Relaxed structures: Ta6PdPt

A uniaxial stress strained Ta6PdPt along [111]. Positive strain is tensile. The atoms and the rest of the lattice relaxed, so that the only stress is the imposed one.

Ta6PdPt (Pm-3), relaxed in BEEF-vdW (VASP):
{"group": "Pm-3", "cell": {"a": 5.202}, "sites": [["Pd", "1a", 0, 0, 0], ["Pt", "1b", 0.5, 0.5, 0.5], ["Ta", "6f", 0, 0.5, 0.2505]]}

Ta6PdPt (Pm-3), -1.6% uniaxial strain along [111], relaxed in r2SCAN (VASP):
{"group": "R-3", "cell": {"a": 7.352, "c": 8.81}, "sites": [["Pd", "3a", 0, 0, 0], ["Pt", "3b", 0, 0, 0.5], ["Ta", "18f", 0.0004, 0.7497, 0.25]]}

Ta6PdPt (Pm-3), -1.6% uniaxial strain along [111], relaxed in PBEsol (VASP):
{"group": "R-3", "cell": {"a": 7.305, "c": 8.752}, "sites": [["Pd", "3a", 0, 0, 0], ["Pt", "3b", 0, 0, 0.5], ["Ta", "18f", 0.0007, 0.7497, 0.25]]}

Ta6PdPt (Pm-3), -1.6% uniaxial strain along [111], relaxed in BEEF-vdW (VASP):
{"group": "R-3", "cell": {"a": 7.399, "c": 8.865}, "sites": [["Pd", "3a", 0, 0, 0], ["Pt", "3b", 0, 0, 0.5], ["Ta", "18f", 0.0005, 0.7496, 0.25]]}

Ta6PdPt (Pm-3), -0.8% uniaxial strain along [111], relaxed in r2SCAN (VASP):
{"group": "R-3", "cell": {"a": 7.331, "c": 8.882}, "sites": [["Pd", "3a", 0, 0, 0], ["Pt", "3b", 0, 0, 0.5], ["Ta", "18f", 0.0003, 0.7499, 0.2501]]}

Ta6PdPt (Pm-3), -0.8% uniaxial strain along [111], relaxed in PBEsol (VASP):
{"group": "R-3", "cell": {"a": 7.283, "c": 8.824}, "sites": [["Pd", "3a", 0, 0, 0], ["Pt", "3b", 0, 0, 0.5], ["Ta", "18f", 0.0006, 0.75, 0.2501]]}

Ta6PdPt (Pm-3), -0.8% uniaxial strain along [111], relaxed in BEEF-vdW (VASP):
{"group": "R-3", "cell": {"a": 7.377, "c": 8.937}, "sites": [["Pd", "3a", 0, 0, 0], ["Pt", "3b", 0, 0, 0.5], ["Ta", "18f", 0.0004, 0.7499, 0.2501]]}

Ta6PdPt (Pm-3), +0.8% uniaxial strain along [111], relaxed in r2SCAN (VASP):
{"group": "R-3", "cell": {"a": 7.29, "c": 9.025}, "sites": [["Pd", "3a", 0, 0, 0], ["Pt", "3b", 0, 0, 0.5], ["Ta", "18f", 0.0002, 0.2498, 0.2502]]}

Ta6PdPt (Pm-3), +0.8% uniaxial strain along [111], relaxed in PBEsol (VASP):
{"group": "R-3", "cell": {"a": 7.242, "c": 8.966}, "sites": [["Pd", "3a", 0, 0, 0], ["Pt", "3b", 0, 0, 0.5], ["Ta", "18f", 0.0003, 0.2498, 0.2503]]}

Ta6PdPt (Pm-3), +0.8% uniaxial strain along [111], relaxed in BEEF-vdW (VASP):
{"group": "R-3", "cell": {"a": 7.336, "c": 9.082}, "sites": [["Pd", "3a", 0, 0, 0], ["Pt", "3b", 0, 0, 0.5], ["Ta", "18f", 0.0003, 0.2498, 0.2503]]}

Ta6PdPt (Pm-3), +1.6% uniaxial strain along [111], relaxed in r2SCAN (VASP):
{"group": "R-3", "cell": {"a": 7.271, "c": 9.097}, "sites": [["Pd", "3a", 0, 0, 0], ["Pt", "3b", 0, 0, 0.5], ["Ta", "18f", 0.0002, 0.2495, 0.2503]]}

Ta6PdPt (Pm-3), +1.6% uniaxial strain along [111], relaxed in PBEsol (VASP):
{"group": "R-3", "cell": {"a": 7.222, "c": 9.037}, "sites": [["Pd", "3a", 0, 0, 0], ["Pt", "3b", 0, 0, 0.5], ["Ta", "18f", 0.0002, 0.2495, 0.2504]]}

Ta6PdPt (Pm-3), +1.6% uniaxial strain along [111], relaxed in BEEF-vdW (VASP):
{"group": "R-3", "cell": {"a": 7.316, "c": 9.154}, "sites": [["Pd", "3a", 0, 0, 0], ["Pt", "3b", 0, 0, 0.5], ["Ta", "18f", 0.0002, 0.2494, 0.2503]]}

Ta6PdPt (Pm-3), +1.6% uniaxial strain along [111], other dimensions held, relaxed in r2SCAN (VASP):
{"group": "R-3", "cell": {"a": 7.311, "c": 9.097}, "sites": [["Pd", "3a", 0, 0, 0], ["Pt", "3b", 0, 0, 0.5], ["Ta", "18f", 0.0002, 0.2497, 0.2502]]}

Ta6PdPt (Pm-3), +1.6% uniaxial strain along [111], other dimensions held, relaxed in PBEsol (VASP):
{"group": "R-3", "cell": {"a": 7.263, "c": 9.037}, "sites": [["Pd", "3a", 0, 0, 0], ["Pt", "3b", 0, 0, 0.5], ["Ta", "18f", 0.0003, 0.2497, 0.2504]]}

Ta6PdPt (Pm-3), +1.6% uniaxial strain along [111], other dimensions held, relaxed in BEEF-vdW (VASP):
{"group": "R-3", "cell": {"a": 7.356, "c": 9.154}, "sites": [["Pd", "3a", 0, 0, 0], ["Pt", "3b", 0, 0, 0.5], ["Ta", "18f", 0.0003, 0.2496, 0.2503]]}
